TaNbWMo (P4mm)

The starting structure is a calculated one from the Alexandria database (agm005179821).

Structure relaxed by r2SCAN in our DFT code. Relaxed separately: the hybrid HSE06 (our DFT code).

Computing times, on virtual CPUs of a shared AMD EPYC server
Method | k-points | One run
r2SCAN (our DFT code) | 12×12×6 | 52 s on 1 CPU
SCAN+rVV10 (VASP) | 12×12×6 | not given
r2SCAN+SOC (our DFT code) | 12×12×6 | 1.9 min on 1 CPU
HSE06 (our DFT code) | 10×10×5 | 38 s on 4 CPUs
PBEsol+DMFT (w2dynamics) | 16×16×8 | not given
One run is the wall time to compute the 4-atom cell from scratch, at fixed geometry with those k-points, plus any analysis of its bands, orbitals and charges, which differs between methods. DMFT's k-points and times are for primitive cells, which can have fewer atoms, and one run covers its bands and all the iterations of its loop.

The plasma energy is the unscreened one, from the bands' slopes on the Fermi surface, which was sampled on a fine grid of its own, and not on the k-mesh. It is not the plasmon's energy, which is shifted by transitions between bands. Among metals that have been measured, Drude fits to optical data mostly come within 10% of such values for simple and noble metals. They are up to about 40% lower for transition metals and their compounds, and lower still for strongly correlated ones. The mean over directions is a root mean square. Spin-orbit coupling can matter with Ta and W: in tests on metals with 5d elements, it lowered the plasma energy by 5% typically and 17% at most. The resistivity is only the part that phonons cause in a perfect, ordered crystal, by the Boltzmann equation with harmonic phonons and no thermal expansion. In tests, half of 74 compounds measured 1.1 to 2 times r2SCAN's value, or 1.2 to 2.1 times PBEsol's, in part from their defects. A quarter measured more, carbides often several times as much, and a few about a third less than was computed. Spin-orbit coupling is left out, and can matter with Ta or W: in tests with Ta, W, Re, Ir and Pt, leaving it out put the resistivity 4 to 36% low. The mean over directions is the inverse of the mean conductivity, and is near a polycrystal's value. HSE06 tends to make a metal's bands too wide and its moments too large, so a GGA is often nearer to measurement.

Property | r2SCAN | HSE06
Formation energy (eV/atom) | −0.119 | −0.125
Volume per atom (Å³) | 16.71 | 16.57
Resistivity from phonons at 300 K (mean over directions), in μΩ cm | 5.0 | n/a
Drude plasma energy (mean over directions), in eV | 7.81 | n/a

It has no band gap in r2SCAN. It has none in HSE06 either. Dynamical mean-field theory (PBEsol+DMFT in w2dynamics; U = 3.2 eV and J = 0.53 eV on Mo d; U = 3 eV and J = 0.48 eV on Nb d) describes the paramagnet at 600 K. Such results depend on U and J. The paramagnet is a Fermi liquid. It has a mass enhancement of 1.0 and no large unscreened d moment.

A sample of this composition has been made, with a cell that fits Im-3m (Senkov et al., 2011).

At 0 K, r2SCAN finds no imaginary vibration in a supercell of 128 atoms.

{"space_group": "P4mm (No. 99)", "abc_angstrom": [3.219, 3.219, 6.45], "angles": [90, 90, 90], "sites": [["Nb", "1a", 0, 0, 0.4977], ["Mo", "1b", 0.5, 0.5, 0.2492], ["Ta", "1a", 0, 0, 0.9999], ["W", "1b", 0.5, 0.5, 0.7485]]}